Al2TaNbO8 (C2/m)

Al2TaNbO8 was derived from V2TaNbO8 (C2/m; itself made from NbO2 by substitution) by replacing V by Al.

Method
We optimised the atoms and lattice with plane-wave PBE in VASP, keeping the symmetry. We then ran MS2 (VASP) on the result. For comparison we relaxed it with the machine-learned potential MACE-MPA-0.

Computing times, on virtual CPUs of a shared server
Method | k-points | One run
PBE (VASP) | 6×6×7 | 2.9 min on 2 CPUs
MS2 (VASP) | 6×6×7 | 3.6 min on 4 CPUs
MACE-MPA-0 | n/a | under 1 s on 1 CPU
One run is the wall time to compute the 12-atom cell from scratch, at fixed geometry with those k-points, plus any analysis of its bands, orbitals and charges, which differs between methods.

Structure
The crystal is monoclinic (C2/m). Its primitive cell in extended XYZ format, in Å:
12
Lattice="4.6047 -2.9998 -0.014 4.6047 2.9998 -0.014 -0.093 0 4.6035" pbc="T T T"
O 5.993 0 1.397
O 3.663 -1.5 0.912
O 7.723 0 3.157
O 5.453 1.5 3.664
O 1.394 0 1.418
O 3.663 1.5 0.912
O 3.124 0 3.178
O 5.453 -1.5 3.664
Al 2.256 -1.5 2.295
Al 2.256 1.5 2.295
Nb 4.605 0 -0.014
Ta 0 0 0

Ta has 6 O at 1.99 to 2.00 Å; Nb has 6 O at 1.98 to 2.00 Å; Al has 6 O at 1.94 to 1.97 Å.

Stability
At 0 K, MACE-MPA-0 finds it unstable, with imaginary vibration at the zone centre (down to 64i cm⁻¹).

Properties
Band gap (eV): PBE gives 1.60, MS2 gives 1.77
Formation energy (eV/atom): PBE gives −2.836
Volume per atom (Å³): PBE gives 10.60, MACE-MPA-0 gives 10.66
Bulk modulus (GPa): MACE-MPA-0 gives 199
Harmonic-mean electron mass (m_e): PBE gives 0.868, MS2 gives 0.894
Harmonic-mean hole mass (m_e): PBE gives 1.70, MS2 gives 1.71

In PBE the gap is direct; the valence edge is mainly O p; the conduction edge is mainly Nb d and Ta d.